Relaxed structures: Pt8Sb

Films of Pt8Sb were cut with (100) or (110) faces. Each has the bulk's composition, and bare surfaces. The in-plane lattice was held at the bulk's, and all atoms relaxed.

The (100) surface of Pt8Sb (I4/mmm), 8.4 Å film, relaxed in r2SCAN:
18
Lattice="8.4274 0 0 0 4.0006 0 0 0 19.9974" pbc="T T F"
Pt 2.703 0 6.588
Pt 5.724 0 6.588
Pt 0 0 6.83
Sb 4.214 2 7.398
Pt 1.349 2 8.015
Pt 7.078 2 8.015
Pt 2.757 0 9.247
Pt 5.671 0 9.247
Pt 0 0 9.675
Pt 4.214 2 10.323
Pt 1.457 2 10.75
Pt 6.971 2 10.75
Pt 2.864 0 11.982
Pt 5.563 0 11.982
Sb 0 0 12.599
Pt 4.214 2 13.167
Pt 1.511 2 13.409
Pt 6.917 2 13.409

The (100) surface of Pt8Sb (I4/mmm), 8.4 Å film, relaxed in PBEsol:
18
Lattice="8.3903 0 0 0 3.9741 0 0 0 19.9974" pbc="T T F"
Pt 2.684 0 6.601
Pt 5.706 0 6.601
Pt 0 0 6.813
Sb 4.195 1.987 7.445
Pt 1.347 1.987 8.015
Pt 7.043 1.987 8.015
Pt 2.764 0 9.259
Pt 5.626 0 9.259
Pt 0 0 9.605
Pt 4.195 1.987 10.393
Pt 1.431 1.987 10.739
Pt 6.959 1.987 10.739
Pt 2.848 0 11.982
Pt 5.542 0 11.982
Sb 0 0 12.552
Pt 4.195 1.987 13.185
Pt 1.511 1.987 13.397
Pt 6.879 1.987 13.397

The (110) surface of Pt8Sb (I4/mmm), 11.9 Å film, relaxed in r2SCAN:
18
Lattice="4.0006 0 0 -2.0003 5.9591 0 0 0 22.8958" pbc="T T F"
Pt 0 0 6.533
Pt 2 2.03 6.586
Pt 0 3.93 6.586
Sb 2 0 8.373
Pt 0 1.996 8.531
Pt 2 3.963 8.531
Pt 0 0 10.44
Pt 2 1.967 10.479
Pt 0 3.992 10.479
Pt 0 1.967 12.417
Pt 2 3.992 12.417
Pt 2 0 12.456
Pt 2 1.996 14.364
Pt 0 3.963 14.364
Sb 0 0 14.523
Pt 0 2.03 16.31
Pt 2 3.93 16.31
Pt 2 0 16.363

The (110) surface of Pt8Sb (I4/mmm), 11.9 Å film, relaxed in PBEsol:
18
Lattice="3.9741 0 0 -1.9871 5.9328 0 0 0 22.8958" pbc="T T F"
Pt 0 0 6.558
Pt 1.987 2.021 6.606
Pt 0 3.912 6.606
Sb 1.987 0 8.4
Pt 0 1.993 8.541
Pt 1.987 3.94 8.541
Pt 0 0 10.45
Pt 1.987 1.961 10.482
Pt 0 3.971 10.482
Pt 1.987 0 12.446
Pt 0 1.961 12.414
Pt 1.987 3.971 12.414
Pt 1.987 1.993 14.355
Pt 0 3.94 14.355
Sb 0 0 14.496
Pt 1.987 0 16.338
Pt 0 2.021 16.29
Pt 1.987 3.912 16.29
